Relaxed structures: Ir2AgZn9

In Ir2AgZn9, one Zn atom in 36 (site 1 of 4) was replaced by Al, Ni or Cd. All runs used one cell of 48 atoms, in which the atoms and the lattice relaxed.

Ir2AgZn9 (P4/mmm), relaxed in r2SCAN:
{"group": "P4/mmm", "cell": {"a": 3.825, "c": 11.473}, "sites": [["Ag", "1a", 0, 0, 0], ["Ir", "2g", 0, 0, 0.3401], ["Zn", "1c", 0.5, 0.5, 0], ["Zn", "2e", 0, 0.5, 0.5], ["Zn", "2h", 0.5, 0.5, 0.3353], ["Zn", "4i", 0, 0.5, 0.1762]]}

Ir2AgZn9 (P4/mmm), relaxed in PBEsol:
{"group": "P4/mmm", "cell": {"a": 3.802, "c": 11.443}, "sites": [["Ag", "1a", 0, 0, 0], ["Ir", "2g", 0, 0, 0.3395], ["Zn", "1c", 0.5, 0.5, 0], ["Zn", "2e", 0, 0.5, 0.5], ["Zn", "2h", 0.5, 0.5, 0.3351], ["Zn", "4i", 0, 0.5, 0.1753]]}

Al substituting for Zn (site 1 of 4) in Ir2AgZn9 (P4/mmm), 1 in 36, relaxed in r2SCAN:
{"group": "I4/mmm", "cell": {"a": 7.711, "c": 22.642}, "sites": [["Ag", "8h", 0.2497, 0.2497, 0], ["Al", "2b", 0, 0, 0.5], ["Ir", "16m", 0.2497, 0.2497, 0.1705], ["Zn", "2a", 0, 0, 0], ["Zn", "4c", 0, 0.5, 0], ["Zn", "4e", 0, 0, 0.1672], ["Zn", "4e", 0, 0, 0.3327], ["Zn", "8g", 0, 0.5, 0.1676], ["Zn", "16n", 0, 0.2498, 0.25], ["Zn", "16n", 0, 0.2504, 0.088], ["Zn", "16n", 0, 0.2513, 0.4114]]}

Al substituting for Zn (site 1 of 4) in Ir2AgZn9 (P4/mmm), 1 in 36, relaxed in PBEsol:
{"group": "I4/mmm", "cell": {"a": 7.639, "c": 22.741}, "sites": [["Ag", "8h", 0.2497, 0.2497, 0], ["Al", "2b", 0, 0, 0.5], ["Ir", "16m", 0.2496, 0.2496, 0.1699], ["Zn", "2a", 0, 0, 0], ["Zn", "4c", 0, 0.5, 0], ["Zn", "4e", 0, 0, 0.1674], ["Zn", "4e", 0, 0, 0.3326], ["Zn", "8g", 0, 0.5, 0.1678], ["Zn", "16n", 0, 0.2498, 0.2501], ["Zn", "16n", 0, 0.2502, 0.0876], ["Zn", "16n", 0, 0.2515, 0.4118]]}

Ni substituting for Zn (site 1 of 4) in Ir2AgZn9 (P4/mmm), 1 in 36, relaxed in r2SCAN:
{"group": "I4/mmm", "cell": {"a": 7.64, "c": 22.837}, "sites": [["Ag", "8h", 0.2493, 0.2493, 0], ["Ir", "16m", 0.2486, 0.2486, 0.3296], ["Ni", "2b", 0, 0, 0.5], ["Zn", "2a", 0, 0, 0], ["Zn", "4c", 0, 0.5, 0], ["Zn", "4e", 0, 0, 0.1673], ["Zn", "4e", 0, 0, 0.3327], ["Zn", "8g", 0, 0.5, 0.1656], ["Zn", "16n", 0, 0.2439, 0.4146], ["Zn", "16n", 0, 0.2502, 0.0883], ["Zn", "16n", 0, 0.251, 0.2496]]}

Ni substituting for Zn (site 1 of 4) in Ir2AgZn9 (P4/mmm), 1 in 36, relaxed in PBEsol:
{"group": "I4/mmm", "cell": {"a": 7.591, "c": 22.801}, "sites": [["Ag", "8h", 0.249, 0.249, 0], ["Ir", "16m", 0.2482, 0.2482, 0.33], ["Ni", "2b", 0, 0, 0.5], ["Zn", "2a", 0, 0, 0], ["Zn", "4c", 0, 0.5, 0], ["Zn", "4e", 0, 0, 0.1673], ["Zn", "4e", 0, 0, 0.3327], ["Zn", "8g", 0, 0.5, 0.1657], ["Zn", "16n", 0, 0.244, 0.4151], ["Zn", "16n", 0, 0.2502, 0.0879], ["Zn", "16n", 0, 0.251, 0.2495]]}

Cd substituting for Zn (site 1 of 4) in Ir2AgZn9 (P4/mmm), 1 in 36, relaxed in r2SCAN:
{"group": "I4/mmm", "cell": {"a": 7.682, "c": 22.991}, "sites": [["Ag", "8h", 0.243, 0.243, 0], ["Cd", "2b", 0, 0, 0.5], ["Ir", "16m", 0.2492, 0.2492, 0.1708], ["Zn", "2a", 0, 0, 0], ["Zn", "4c", 0, 0.5, 0], ["Zn", "4e", 0, 0, 0.1683], ["Zn", "4e", 0, 0, 0.3327], ["Zn", "8g", 0, 0.5, 0.1688], ["Zn", "16n", 0, 0.2495, 0.2504], ["Zn", "16n", 0, 0.25, 0.0893], ["Zn", "16n", 0, 0.254, 0.4101]]}

Cd substituting for Zn (site 1 of 4) in Ir2AgZn9 (P4/mmm), 1 in 36, relaxed in PBEsol:
{"group": "I4/mmm", "cell": {"a": 7.633, "c": 22.938}, "sites": [["Ag", "8h", 0.2431, 0.2431, 0], ["Cd", "2b", 0, 0, 0.5], ["Ir", "16m", 0.2493, 0.2493, 0.1704], ["Zn", "2a", 0, 0, 0], ["Zn", "4c", 0, 0.5, 0], ["Zn", "4e", 0, 0, 0.1682], ["Zn", "4e", 0, 0, 0.3327], ["Zn", "8g", 0, 0.5, 0.1687], ["Zn", "16n", 0, 0.2496, 0.2503], ["Zn", "16n", 0, 0.25, 0.0888], ["Zn", "16n", 0, 0.2539, 0.4108]]}
